Relaxed structures: La2YIn3S6

Biaxial strain was applied to La2YIn3S6 in the (010) plane. Positive strain is tensile. Indices refer to the conventional cell of the ordered crystal (C2/m). On the hexagonal axes of the simpler crystal in which Y and La aren't told apart, (010) is of the type {11-20}. The atoms and the rest of the lattice relaxed, so that the only stress is the imposed one.

La2YIn3S6 (C2/m), relaxed in HSE06 (VASP):
{"group": "C2/m", "cell": {"a": 7.205, "b": 12.467, "c": 7.835, "beta": 107.79}, "sites": [["In", "2d", 0, 0.5, 0.5], ["In", "4h", 0, 0.1652, 0.5], ["La", "4g", 0, 0.333, 0], ["S", "4i", 0.2492, 0.5, 0.2079], ["S", "8j", 0.2278, 0.1597, 0.203], ["Y", "2a", 0, 0, 0]]}

La2YIn3S6 (C2/m), +0.75% biaxial strain in the (010) plane, relaxed in HSE06 (VASP):
{"group": "C2/m", "cell": {"a": 7.259, "b": 12.406, "c": 7.894, "beta": 107.79}, "sites": [["In", "2d", 0, 0.5, 0.5], ["In", "4h", 0, 0.165, 0.5], ["La", "4g", 0, 0.3329, 0], ["S", "4i", 0.2498, 0.5, 0.2069], ["S", "8j", 0.2283, 0.1598, 0.202], ["Y", "2a", 0, 0, 0]]}

La2YIn3S6 (C2/m), +0.75% biaxial strain in the (010) plane, relaxed in PBEsol (VASP):
{"group": "C2/m", "cell": {"a": 7.155, "b": 12.213, "c": 7.736, "beta": 107.86}, "sites": [["In", "2d", 0, 0.5, 0.5], ["In", "4h", 0, 0.1664, 0.5], ["La", "4g", 0, 0.3332, 0], ["S", "4i", 0.2484, 0, 0.7879], ["S", "8j", 0.23, 0.1599, 0.207], ["Y", "2a", 0, 0, 0]]}

La2YIn3S6 (C2/m), +0.75% biaxial strain in the (010) plane, relaxed in r2SCAN (VASP):
{"group": "C2/m", "cell": {"a": 7.27, "b": 12.419, "c": 7.871, "beta": 107.84}, "sites": [["In", "2d", 0, 0.5, 0.5], ["In", "4h", 0, 0.1649, 0.5], ["La", "4g", 0, 0.333, 0], ["S", "4i", 0.2494, 0, 0.7911], ["S", "8j", 0.2286, 0.1597, 0.2033], ["Y", "2a", 0, 0, 0]]}

La2YIn3S6 (C2/m), +1.5% biaxial strain in the (010) plane, relaxed in HSE06 (VASP):
{"group": "C2/m", "cell": {"a": 7.313, "b": 12.349, "c": 7.952, "beta": 107.79}, "sites": [["In", "2d", 0, 0.5, 0.5], ["In", "4h", 0, 0.1648, 0.5], ["La", "4g", 0, 0.3328, 0], ["S", "4i", 0.2497, 0, 0.7941], ["S", "8j", 0.2287, 0.1598, 0.2009], ["Y", "2a", 0, 0, 0]]}

La2YIn3S6 (C2/m), +1.5% biaxial strain in the (010) plane, relaxed in PBEsol (VASP):
{"group": "C2/m", "cell": {"a": 7.208, "b": 12.151, "c": 7.793, "beta": 107.86}, "sites": [["In", "2d", 0, 0.5, 0.5], ["In", "4h", 0, 0.1662, 0.5], ["La", "4g", 0, 0.3331, 0], ["S", "4i", 0.2477, 0, 0.7889], ["S", "8j", 0.2306, 0.16, 0.2059], ["Y", "2a", 0, 0, 0]]}

La2YIn3S6 (C2/m), +1.5% biaxial strain in the (010) plane, relaxed in r2SCAN (VASP):
{"group": "C2/m", "cell": {"a": 7.324, "b": 12.36, "c": 7.929, "beta": 107.84}, "sites": [["In", "2d", 0, 0.5, 0.5], ["In", "4h", 0, 0.1647, 0.5], ["La", "4g", 0, 0.3329, 0], ["S", "4i", 0.2489, 0, 0.7921], ["S", "8j", 0.229, 0.1598, 0.2022], ["Y", "2a", 0, 0, 0]]}

La2YIn3S6 (C2/m), +2.25% biaxial strain in the (010) plane, relaxed in HSE06 (VASP):
{"group": "C2/m", "cell": {"a": 7.367, "b": 12.296, "c": 8.011, "beta": 107.79}, "sites": [["In", "2d", 0, 0.5, 0.5], ["In", "4h", 0, 0.1645, 0.5], ["La", "4g", 0, 0.3327, 0], ["S", "4i", 0.2492, 0, 0.7951], ["S", "8j", 0.229, 0.1599, 0.1997], ["Y", "2a", 0, 0, 0]]}

La2YIn3S6 (C2/m), +2.25% biaxial strain in the (010) plane, relaxed in PBEsol (VASP):
{"group": "C2/m", "cell": {"a": 7.262, "b": 12.092, "c": 7.851, "beta": 107.86}, "sites": [["In", "2d", 0, 0.5, 0.5], ["In", "4h", 0, 0.1659, 0.5], ["La", "4g", 0, 0.333, 0], ["S", "4i", 0.2471, 0, 0.7899], ["S", "8j", 0.2311, 0.1601, 0.2048], ["Y", "2a", 0, 0, 0]]}

La2YIn3S6 (C2/m), +2.25% biaxial strain in the (010) plane, relaxed in r2SCAN (VASP):
{"group": "C2/m", "cell": {"a": 7.378, "b": 12.304, "c": 7.988, "beta": 107.84}, "sites": [["In", "2d", 0, 0.5, 0.5], ["In", "4h", 0, 0.1644, 0.5], ["La", "4g", 0, 0.3328, 0], ["S", "4i", 0.2483, 0, 0.793], ["S", "8j", 0.2294, 0.1598, 0.201], ["Y", "2a", 0, 0, 0]]}

La2YIn3S6 (C2/m), +2.25% biaxial strain in the (010) plane, other dimensions held, relaxed in HSE06 (VASP):
{"group": "C2/m", "cell": {"a": 7.367, "b": 12.466, "c": 8.011, "beta": 107.79}, "sites": [["In", "2d", 0, 0.5, 0.5], ["In", "4h", 0, 0.1636, 0.5], ["La", "4g", 0, 0.3327, 0], ["S", "4i", 0.2491, 0.5, 0.2034], ["S", "8j", 0.2278, 0.1598, 0.1984], ["Y", "2a", 0, 0, 0]]}

La2YIn3S6 (C2/m), +2.25% biaxial strain in the (010) plane, other dimensions held, relaxed in PBEsol (VASP):
{"group": "C2/m", "cell": {"a": 7.262, "b": 12.279, "c": 7.851, "beta": 107.86}, "sites": [["In", "2d", 0, 0.5, 0.5], ["In", "4h", 0, 0.165, 0.5], ["La", "4g", 0, 0.3329, 0], ["S", "4i", 0.2492, 0, 0.7917], ["S", "8j", 0.2295, 0.16, 0.2033], ["Y", "2a", 0, 0, 0]]}

La2YIn3S6 (C2/m), +2.25% biaxial strain in the (010) plane, other dimensions held, relaxed in r2SCAN (VASP):
{"group": "C2/m", "cell": {"a": 7.378, "b": 12.481, "c": 7.988, "beta": 107.84}, "sites": [["In", "2d", 0, 0.5, 0.5], ["In", "4h", 0, 0.1635, 0.5], ["La", "4g", 0, 0.3327, 0], ["S", "4i", 0.2499, 0.5, 0.2054], ["S", "8j", 0.2281, 0.1598, 0.1998], ["Y", "2a", 0, 0, 0]]}
